Relaxed structures: NiCu2Al3

In NiCu2Al3, one Ni atom in 4 was replaced by Li, Fe or Co. All runs used one cell of 24 atoms, in which the atoms and the lattice relaxed.

Li substituting for Ni in NiCu2Al3 (P2/m), 1 in 4, relaxed in PBE:
24
Lattice="-5.1352 -4.1478 -0.0751 5.1352 -4.1478 0.0751 0.1062 -4.1478 7.3418" pbc="T T T"
Cu 2.517 -4.189 0.044
Cu -2.619 -4.107 -0.031
Al -1.729 -6.222 1.147
Li 0.863 -6.222 1.239
Al -1.622 -2.074 1.168
Ni 0.875 -2.074 1.256
Cu -0.782 -8.26 2.436
Al -3.375 -4.194 2.387
Cu -0.782 -4.184 2.436
Al 1.76 -4.102 2.462
Cu -2.495 -6.222 3.648
Al 0.046 -10.37 3.684
Al 0.048 -6.222 3.731
Cu 2.599 -6.222 3.651
Al -1.616 -8.32 4.914
Cu 0.942 -8.292 4.898
Cu 0.942 -4.151 4.898
Al 3.519 -8.271 4.989
Ni -0.743 -10.37 6.149
Al 1.784 -10.37 6.123
Ni -0.787 -6.222 6.078
Al 1.787 -6.222 6.177
Al 0.07 -8.254 7.309
Al 0.07 -4.189 7.309

Fe substituting for Ni in NiCu2Al3 (P2/m), 1 in 4, relaxed in PBE:
24
Lattice="-5.1144 -4.1673 0.0035 5.1144 -4.1673 -0.0035 -0.0049 -4.1673 7.2192" pbc="T T T"
Al -0.006 -8.314 0.015
Cu -2.583 -4.154 0.002
Al -0.006 -4.188 0.015
Cu 2.532 -4.18 -0.002
Al -1.675 -6.251 1.167
Fe 0.851 -6.251 1.22
Al -1.702 -2.084 1.155
Ni 0.849 -2.084 1.221
Cu -0.842 -8.319 2.407
Al 1.684 -8.315 2.36
Cu -0.842 -4.183 2.407
Al 1.684 -4.187 2.36
Cu -2.588 -6.251 3.624
Al 0.011 -6.251 3.584
Cu 2.55 -6.251 3.587
Al 5.103 -6.251 3.606
Al -1.686 -8.334 4.848
Cu 0.857 -8.336 4.817
Al 3.428 -8.335 4.845
Cu 0.857 -4.166 4.817
Ni -0.846 -10.418 6.017
Ni -0.817 -6.251 5.978
Al 1.671 -10.418 6.082
Al 1.69 -6.251 6.054

Co substituting for Ni in NiCu2Al3 (P2/m), 1 in 4, relaxed in PBE:
24
Lattice="-5.1081 -4.1624 -0.0076 5.1081 -4.1624 0.0076 0.0108 -4.1624 7.229" pbc="T T T"
Al 0 -8.309 0.011
Al 0 -4.178 0.011
Al -1.666 -6.244 1.161
Co 0.855 -6.244 1.229
Al -1.693 -2.081 1.157
Ni 0.855 -2.081 1.226
Cu -0.849 -8.318 2.41
Al 1.682 -8.309 2.368
Cu -0.849 -4.169 2.41
Al 1.682 -4.178 2.368
Cu -2.562 -6.244 3.616
Al 0.017 -6.244 3.596
Cu 2.563 -6.244 3.617
Al 0.005 -2.081 3.612
Cu 0.869 -8.326 4.822
Cu 0.869 -4.161 4.822
Al -1.672 -8.321 4.851
Al -1.672 -4.166 4.851
Ni -0.85 -10.406 6.003
Ni -0.827 -6.244 5.994
Al 1.679 -10.406 6.09
Al 1.69 -6.244 6.07
Cu -2.553 -8.321 7.224
Cu 2.555 -8.329 7.232
